VSi4C4Sn (P3m1)

VSi4C4Sn was built from GeSi4C4Sn (P3m1; itself made from SiC by substitution) by replacing Ge by V.

The geometry is from PBE (VASP, 520 eV cutoff) under symmetry constraints. Single-point runs followed with r2SCAN (VASP). Values from the machine-learned potential PET-OMat-S follow a separate relaxation.

Computing times, on virtual CPUs of a shared server
Method | k-points | One run
PBE (VASP) | 11×11×2 | 4 min on 2 CPUs
r2SCAN (VASP) | 11×11×2 | 39 min on 2 CPUs
PET-OMat-S | n/a | under 1 s on 1 CPU
One run is the wall time to compute the 10-atom cell from scratch, at fixed geometry with those k-points, plus any analysis of its bands, orbitals and charges, which differs between methods.

A machine-learned potential finds that this structure, once disturbed, distorts and gains at least 144 meV per atom. The density of states is a broadened average over interpolated bands, and can be 20% or more from the value at the Fermi level itself. The formation energy's elemental references include diamond-cubic C. Bulk VSi4C4Sn was computed with parallel spins. At its relaxed geometry under PBE, one antiparallel start ends about 80 meV per magnetic atom higher, and no other order was tried.

The crystal is trigonal (P3m1). Its primitive cell in POSCAR format:
VSi4C4Sn
1.0
3.1778 0 0
-1.5889 -2.752 0
0 0 -15.0059
C Si V Sn
4 4 1 1
Direct
0.6667 0.3333 0.0572
0.3333 0.6667 0.8894
0.6667 0.3333 0.4356
0.3333 0.6667 0.2242
0.6667 0.3333 0.5567
0.6667 0.3333 0.1832
0.3333 0.6667 0.0149
0 0 0.846
0 0 0.6717
0.3333 0.6667 0.371

Property | Method and value
Formation energy (eV/atom) | PBE gives 0.291, PET-OMat-S gives 0.293
Spin moment per atom (μB) | PBE gives 0.21, r2SCAN gives 0.30
Volume per atom (Å³) | PBE gives 13.12, PET-OMat-S gives 13.04
Density of states at E_F (states/eV per atom) | PBE gives 0.33, r2SCAN gives 0.27

It has no band gap in PBE, and the states at the Fermi level are mainly V d.

At 0 K, PET-OMat-S finds it unstable, with imaginary vibration at the zone centre (down to 43i cm⁻¹). In PBE it is unstable against its elements.